Relaxed structures: Ga3SiCN3

In Ga3SiCN3, every Ga atom was replaced by Al or In. Each began in the structure of Ga3SiCN3, and the atoms and the lattice relaxed within its symmetry.

Ga3SiCN3 (Pm), relaxed in SCAN+rVV10 (VASP):
{"group": "Pm", "cell": {"a": 5.134, "b": 3.14, "c": 5.448, "beta": 90.33}, "sites": [["C", "1a", 0.1174, 0, 0.3498], ["Ga", "1a", 0.5048, 0, 0.3329], ["Ga", "1a", 0.9993, 0, 0.9999], ["Ga", "1b", 0.4989, 0.5, 0.8254], ["N", "1a", 0.6188, 0, 0.9937], ["N", "1b", 0.1156, 0.5, 0.8088], ["N", "1b", 0.6563, 0.5, 0.4994], ["Si", "1b", 0.0038, 0.5, 0.499]]}

Al3SiCN3 (Pm), relaxed in r2SCAN (VASP):
{"group": "Pm", "cell": {"a": 4.993, "b": 3.097, "c": 5.373, "beta": 90.4}, "sites": [["Al", "1a", 0.514, 0, 0.3308], ["Al", "1a", 0.9999, 0, 0.9953], ["Al", "1b", 0.501, 0.5, 0.8273], ["C", "1a", 0.1175, 0, 0.3461], ["N", "1a", 0.6185, 0, 0.9923], ["N", "1b", 0.1162, 0.5, 0.8171], ["N", "1b", 0.6437, 0.5, 0.5014], ["Si", "1b", 0.004, 0.5, 0.4985]]}

Al3SiCN3 (Pm), relaxed in PBEsol (Quantum ESPRESSO):
{"group": "Pm", "cell": {"a": 5.004, "b": 3.105, "c": 5.386, "beta": 90.42}, "sites": [["Al", "1a", 0, 0, 0.9956], ["Al", "1a", 0.5138, 0, 0.3308], ["Al", "1b", 0.5008, 0.5, 0.827], ["C", "1a", 0.1175, 0, 0.3464], ["N", "1a", 0.6183, 0, 0.9923], ["N", "1b", 0.116, 0.5, 0.817], ["N", "1b", 0.6441, 0.5, 0.5012], ["Si", "1b", 0.0042, 0.5, 0.4986]]}

Al3SiCN3 (Pm), relaxed in SCAN+rVV10 (VASP):
{"group": "Pm", "cell": {"a": 4.983, "b": 3.091, "c": 5.362, "beta": 90.4}, "sites": [["Al", "1a", 0.5144, 0, 0.3307], ["Al", "1a", 0.9991, 0, 0.9955], ["Al", "1b", 0.5004, 0.5, 0.8271], ["C", "1a", 0.1181, 0, 0.3462], ["N", "1a", 0.6181, 0, 0.992], ["N", "1b", 0.1158, 0.5, 0.8174], ["N", "1b", 0.6441, 0.5, 0.5012], ["Si", "1b", 0.0047, 0.5, 0.4987]]}

In3SiCN3 (Pm), relaxed in PBEsol (Quantum ESPRESSO):
{"group": "Pm", "cell": {"a": 5.543, "b": 3.356, "c": 5.929, "beta": 90.52}, "sites": [["C", "1a", 0.1065, 0, 0.3684], ["In", "1a", 0.0018, 0, 0.0029], ["In", "1a", 0.5039, 0, 0.3371], ["In", "1b", 0.4976, 0.5, 0.8146], ["N", "1a", 0.615, 0, 0.9966], ["N", "1b", 0.1074, 0.5, 0.7887], ["N", "1b", 0.6811, 0.5, 0.4976], ["Si", "1b", 0.0015, 0.5, 0.503]]}

In3SiCN3 (Pm), relaxed in SCAN+rVV10 (VASP):
{"group": "Pm", "cell": {"a": 5.552, "b": 3.354, "c": 5.939, "beta": 90.52}, "sites": [["C", "1a", 0.1068, 0, 0.3688], ["In", "1a", 0.5043, 0, 0.3373], ["In", "1a", 0.9999, 0, 0.003], ["In", "1b", 0.4969, 0.5, 0.814], ["N", "1a", 0.6136, 0, 0.9966], ["N", "1b", 0.1069, 0.5, 0.7876], ["N", "1b", 0.684, 0.5, 0.4979], ["Si", "1b", 0.0024, 0.5, 0.5037]]}

In3SiCN3 (Pm), held on the lattice of Ga3SiCN3, relaxed in r2SCAN (VASP):
{"group": "Pm", "cell": {"a": 5.148, "b": 3.149, "c": 5.464, "beta": 90.34}, "sites": [["C", "1a", 0.1091, 0, 0.3805], ["In", "1a", 0.006, 0, 0.0159], ["In", "1a", 0.5001, 0, 0.3327], ["In", "1b", 0.4929, 0.5, 0.8037], ["N", "1a", 0.616, 0, 0.9884], ["N", "1b", 0.1004, 0.5, 0.7991], ["N", "1b", 0.6844, 0.5, 0.4842], ["Si", "1b", 0.006, 0.5, 0.5044]]}

In3SiCN3 (Pm), held on the lattice of Ga3SiCN3, relaxed in PBEsol (Quantum ESPRESSO):
{"group": "Pm", "cell": {"a": 5.144, "b": 3.146, "c": 5.456, "beta": 90.32}, "sites": [["C", "1a", 0.1095, 0, 0.3793], ["In", "1a", 0.0056, 0, 0.0155], ["In", "1a", 0.5, 0, 0.3327], ["In", "1b", 0.4927, 0.5, 0.8043], ["N", "1a", 0.6166, 0, 0.9884], ["N", "1b", 0.1011, 0.5, 0.8005], ["N", "1b", 0.6827, 0.5, 0.4844], ["Si", "1b", 0.0064, 0.5, 0.5039]]}

In3SiCN3 (Pm), held on the lattice of Ga3SiCN3, relaxed in SCAN+rVV10 (VASP):
{"group": "Pm", "cell": {"a": 5.134, "b": 3.141, "c": 5.449, "beta": 90.32}, "sites": [["C", "1a", 0.1088, 0, 0.3813], ["In", "1a", 0.0073, 0, 0.0163], ["In", "1a", 0.4993, 0, 0.3324], ["In", "1b", 0.4926, 0.5, 0.8036], ["N", "1a", 0.6174, 0, 0.9881], ["N", "1b", 0.1003, 0.5, 0.7991], ["N", "1b", 0.6839, 0.5, 0.4838], ["Si", "1b", 0.0052, 0.5, 0.5045]]}
